Relaxed structures: WMoS2Te2

The amount of Cl in WMoS2Te2 was varied, by putting it in place of one S atom (site 4 of 4) in cells of 36 and 12 atoms. In each cell the atoms and the lattice relaxed.

Cl substituting for S (site 4 of 4) in WMoS2Te2 (P3m1), 8.33% Cl, spin-polarized, relaxed in PBE+D3(BJ) (VASP):
{"group": "P31m", "cell": {"a": 5.749, "c": 25.883}, "sites": [["Cl", "1a", 0, 0, 0.4495], ["Mo", "1a", 0, 0, 0.6206], ["Mo", "2b", "1/3", "2/3", 0.6206], ["Mo", "3c", 0, 0.6417, 0.3923], ["S", "2b", "1/3", "2/3", 0.4507], ["S", "3c", 0, 0.6664, 0.0602], ["S", "3c", 0, 0.6665, 0.5624], ["S", "3c", 0, 0.6667, 0.679], ["Te", "1a", 0, 0, 0.3218], ["Te", "1a", 0, 0, 0.7954], ["Te", "1a", 0, 0, 0.943], ["Te", "2b", "1/3", "2/3", 0.3156], ["Te", "2b", "1/3", "2/3", 0.7955], ["Te", "2b", "1/3", "2/3", 0.9429], ["Te", "3c", 0, 0.6674, 0.1921], ["W", "1a", 0, 0, 0.1176], ["W", "2b", "1/3", "2/3", 0.1178], ["W", "3c", 0, 0.6669, 0.8692]]}

Cl substituting for S (site 4 of 4) in WMoS2Te2 (P3m1), 25% Cl, relaxed in PBE+D3(BJ) (VASP):
12
Lattice="3.3145 0 0 -1.6572 -2.8704 0 0 0 -26.2006" pbc="T T T"
Te 0 -1.914 -24.701
W 0 0 -22.79
Te 0 -1.914 -20.88
S 0 0 -17.862
Mo 0 -1.914 -16.349
S 0 0 -14.837
Cl 0 -1.914 -11.86
Mo 0 0 -10.133
Te 0 -1.914 -8.263
Te 0 0 -4.958
W 0 -1.914 -3.03
S 0 0 -1.539
